Relaxed structures: LiCuIn2Se4

In LiCuIn2Se4, one In atom in 8 was replaced by Ge, Cd or Sn. All runs used one cell of 32 atoms, in which the atoms and the lattice relaxed.

Ge substituting for In in LiCuIn2Se4 (I-42m), 1 in 8, relaxed in r2SCAN:
{"group": "I-4", "cell": {"a": 8.313, "c": 23.323}, "sites": [["Cu", "8g", 0.2457, 0.2477, 0.1239], ["Ge", "2a", 0, 0, 0], ["In", "2b", 0, 0, 0.5], ["In", "2c", 0, 0.5, 0.25], ["In", "2d", 0, 0.5, 0.75], ["In", "4e", 0, 0, 0.2514], ["In", "4f", 0, 0.5, 0.5007], ["Li", "8g", 0.2477, 0.7509, 0.1245], ["Se", "8g", 0.007, 0.7511, 0.8173], ["Se", "8g", 0.0073, 0.2494, 0.5681], ["Se", "8g", 0.0083, 0.2457, 0.0652], ["Se", "8g", 0.0086, 0.7482, 0.3187]]}

Ge substituting for In in LiCuIn2Se4 (I-42m), 1 in 8, relaxed in PBEsol:
{"group": "I-4", "cell": {"a": 8.286, "c": 23.004}, "sites": [["Cu", "8g", 0.2461, 0.2464, 0.1239], ["Ge", "2a", 0, 0, 0], ["In", "2b", 0, 0, 0.5], ["In", "2c", 0, 0.5, 0.25], ["In", "2d", 0, 0.5, 0.75], ["In", "4e", 0, 0, 0.2519], ["In", "4f", 0, 0.5, 0.501], ["Li", "8g", 0.2471, 0.7508, 0.1245], ["Se", "8g", 0.007, 0.7515, 0.8181], ["Se", "8g", 0.0077, 0.2493, 0.5693], ["Se", "8g", 0.0089, 0.2446, 0.0657], ["Se", "8g", 0.0098, 0.7475, 0.3201]]}

Cd substituting for In in LiCuIn2Se4 (I-42m), 1 in 8, relaxed in r2SCAN:
{"group": "I-4", "cell": {"a": 8.297, "c": 23.543}, "sites": [["Cd", "2a", 0, 0, 0], ["Cu", "8g", 0.2474, 0.7492, 0.376], ["In", "2b", 0, 0, 0.5], ["In", "2c", 0, 0.5, 0.25], ["In", "2d", 0, 0.5, 0.75], ["In", "4e", 0, 0, 0.2482], ["In", "4f", 0, 0.5, 0.0033], ["Li", "8g", 0.2485, 0.2504, 0.3758], ["Se", "8g", 0.0073, 0.2511, 0.0689], ["Se", "8g", 0.008, 0.7523, 0.3165], ["Se", "8g", 0.0083, 0.2517, 0.5666], ["Se", "8g", 0.0089, 0.7481, 0.8184]]}

Cd substituting for In in LiCuIn2Se4 (I-42m), 1 in 8, relaxed in PBEsol:
{"group": "I-4", "cell": {"a": 8.255, "c": 23.283}, "sites": [["Cd", "2a", 0, 0, 0], ["Cu", "8g", 0.2477, 0.7494, 0.3757], ["In", "2b", 0, 0, 0.5], ["In", "2c", 0, 0.5, 0.25], ["In", "2d", 0, 0.5, 0.75], ["In", "4e", 0, 0, 0.2482], ["In", "4f", 0, 0.5, 0.0032], ["Li", "8g", 0.2484, 0.2504, 0.3758], ["Se", "8g", 0.008, 0.2499, 0.0694], ["Se", "8g", 0.0087, 0.7523, 0.3175], ["Se", "8g", 0.0089, 0.2518, 0.5676], ["Se", "8g", 0.0093, 0.7481, 0.8194]]}

Sn substituting for In in LiCuIn2Se4 (I-42m), 1 in 8, relaxed in r2SCAN:
{"group": "I-4", "cell": {"a": 8.357, "c": 23.407}, "sites": [["Cu", "8g", 0.2491, 0.7506, 0.3745], ["In", "2b", 0, 0, 0.5], ["In", "2c", 0, 0.5, 0.25], ["In", "2d", 0, 0.5, 0.75], ["In", "4e", 0, 0, 0.2487], ["In", "4f", 0, 0.5, 0.5], ["Li", "8g", 0.2476, 0.7521, 0.6257], ["Se", "8g", 0.0073, 0.7485, 0.8182], ["Se", "8g", 0.0081, 0.25, 0.5674], ["Se", "8g", 0.0081, 0.2582, 0.07], ["Se", "8g", 0.0083, 0.7515, 0.3166], ["Sn", "2a", 0, 0, 0]]}

Sn substituting for In in LiCuIn2Se4 (I-42m), 1 in 8, relaxed in PBEsol:
{"group": "I-4", "cell": {"a": 8.329, "c": 23.086}, "sites": [["Cu", "8g", 0.2493, 0.2501, 0.6255], ["In", "2b", 0, 0, 0.5], ["In", "2c", 0, 0.5, 0.25], ["In", "2d", 0, 0.5, 0.75], ["In", "4e", 0, 0, 0.2491], ["In", "4f", 0, 0.5, 0.5004], ["Li", "8g", 0.2479, 0.7519, 0.6257], ["Se", "8g", 0.0075, 0.7489, 0.819], ["Se", "8g", 0.0086, 0.2574, 0.0706], ["Se", "8g", 0.0086, 0.2498, 0.5685], ["Se", "8g", 0.0092, 0.7509, 0.3179], ["Sn", "2a", 0, 0, 0]]}
